Relaxed structures: Sc2SnO5

Films of Sc2SnO5 with (001) faces were cut to different thicknesses. Each has the bulk's composition, and bare surfaces. Indices refer to the conventional cell of the ordered crystal (Cmcm). The in-plane lattice was held at the bulk's, and all atoms relaxed.

Sc2SnO5 (Cmcm), relaxed in PBEsol (Quantum ESPRESSO):
{"group": "Cmcm", "cell": {"a": 3.924, "b": 10.407, "c": 10.428}, "sites": [["O", "4c", 0, 0.2501, 0.25], ["O", "8f", 0, 0.2002, 0.5814], ["O", "8f", 0, 0.4543, 0.6134], ["Sc", "8f", 0, 0.3611, 0.062], ["Sn", "4c", 0, 0.3185, 0.75]]}

The (001) surface of Sc2SnO5 (Cmcm), 5.2 Å film, relaxed in PBEsol (Quantum ESPRESSO):
8
Lattice="5.561 -0.0008 0 -1.384 3.6719 0 0 0 16.9212" pbc="T T F"
O 1.864 0.702 6.786
Sc 0.632 2.335 6.754
O 4.488 1.692 7.054
Sn 3.169 1.194 8.461
O 1.783 2.769 8.461
O 4.488 1.692 9.868
O 1.864 0.702 10.136
Sc 0.632 2.335 10.167

The (001) surface of Sc2SnO5 (Cmcm), 10.4 Å film, relaxed in PBEsol (Quantum ESPRESSO):
16
Lattice="5.561 -0.0008 0 -1.384 3.6719 0 0 0 22.1415" pbc="T T F"
O 1.745 0.658 6.841
Sc 0.539 2.3 6.856
O 4.375 1.649 6.987
Sn 3.097 1.167 8.407
O 1.733 2.75 8.529
O 4.44 1.674 9.846
O 1.958 0.738 10.222
Sc 0.667 2.348 10.482
Sc 3.51 1.323 11.66
O 2.22 2.933 11.92
O -0.263 1.997 12.296
O 2.444 0.921 13.612
Sn 1.08 2.504 13.734
O -0.197 2.022 15.155
Sc 3.638 1.371 15.285
O 2.432 3.014 15.301

The (001) surface of Sc2SnO5 (Cmcm), 15.7 Å film, relaxed in PBEsol (Quantum ESPRESSO):
24
Lattice="5.561 -0.0008 0 -1.384 3.6719 0 0 0 27.3619" pbc="T T F"
O 1.799 0.678 6.82
Sc 0.588 2.318 6.834
O 4.429 1.669 7.006
Sn 3.133 1.181 8.41
O 1.763 2.761 8.517
O 4.454 1.679 9.861
O 1.985 0.748 10.22
Sc 0.688 2.356 10.454
Sc 3.535 1.332 11.697
O 2.251 2.945 11.924
O -0.232 2.009 12.26
O 2.454 0.925 13.681
Sn 1.099 2.511 13.681
O -0.232 2.009 15.102
O 2.251 2.945 15.438
Sc 3.535 1.332 15.664
Sc 0.688 2.356 16.907
O 1.985 0.748 17.142
O 4.454 1.679 17.501
O 1.763 2.761 18.845
Sn 3.133 1.181 18.952
O 4.429 1.669 20.356
O 1.799 0.678 20.542
Sc 0.588 2.318 20.528
